Relaxed structures: Ta2O5

In Ta2O5, one O atom in 20 (site 1 of 3) was replaced by N or F. All runs used one cell of 28 atoms, in which the atoms and the lattice relaxed.

Ta2O5 (P2/m), relaxed in PBE (VASP):
{"group": "P2/m", "cell": {"a": 3.871, "b": 3.891, "c": 6.853, "beta": 106.4}, "sites": [["O", "1c", 0, 0, 0.5], ["O", "2m", 0.3149, 0, 0.1299], ["O", "2n", 0.1485, 0.5, 0.7969], ["Ta", "2m", 0.1457, 0, 0.7913]]}

N substituting for O (site 1 of 3) in Ta2O5 (P2/m), 1 in 20, spin-polarized, relaxed in PBE (VASP):
28
Lattice="0 -7.7873 0 2.1173 3.8936 6.598 -7.7437 -3.8936 -0.0924" pbc="T T T"
O -4.846 -7.787 0.825
O -0.983 -7.777 0.815
O -4.846 -3.894 0.825
O -0.983 -3.904 0.815
O -6.781 -9.734 1.267
Ta -6.806 -7.788 1.295
O -6.785 -5.84 1.285
O -2.91 -5.84 1.306
Ta -6.806 -3.893 1.295
O -2.903 -1.947 1.316
Ta -2.921 -7.788 1.351
Ta -2.921 -3.893 1.351
O -2.869 -7.783 3.266
O -2.869 -3.898 3.266
O 0.833 -3.899 3.3
O 0.833 0.006 3.3
N 1.46 1.947 5.111
O -2.657 -5.84 5.212
Ta -2.742 -3.892 5.177
Ta 1.126 -3.871 5.201
O -2.624 -1.947 5.204
O 1.398 -1.947 5.16
Ta -2.742 -0.001 5.177
Ta 1.126 -0.023 5.201
O -4.633 -3.874 5.701
O -0.772 -3.905 5.722
O -4.633 -0.019 5.701
O -0.772 0.011 5.722

F substituting for O (site 1 of 3) in Ta2O5 (P2/m), 1 in 20, relaxed in PBE (VASP):
28
Lattice="0 -7.8312 0 1.984 3.9156 6.5518 -7.7308 -3.9156 0.06" pbc="T T T"
O -0.957 -7.834 0.838
O -0.957 -3.913 0.838
O -4.828 -7.827 0.882
O -4.828 -3.92 0.882
O -2.873 -5.873 1.335
O -6.766 -9.789 1.38
Ta -6.748 -7.834 1.438
Ta -2.892 -7.832 1.396
Ta -6.748 -3.913 1.438
Ta -2.892 -3.915 1.396
O -2.882 -1.958 1.357
O -6.765 -5.873 1.47
O -2.881 -7.823 3.301
O 1.002 -3.979 3.31
O -2.881 -3.924 3.301
O 1.002 0.063 3.31
Ta -2.861 -3.915 5.217
Ta 1.009 -3.831 5.204
O -2.834 -1.958 5.239
O 1.017 -1.958 5.175
Ta 1.009 -0.085 5.204
Ta -2.861 0 5.217
O -2.889 -5.873 5.252
F 1.001 1.958 5.276
O -4.805 -3.875 5.738
O -0.904 -3.943 5.69
O -4.805 -0.041 5.738
O -0.904 0.027 5.69
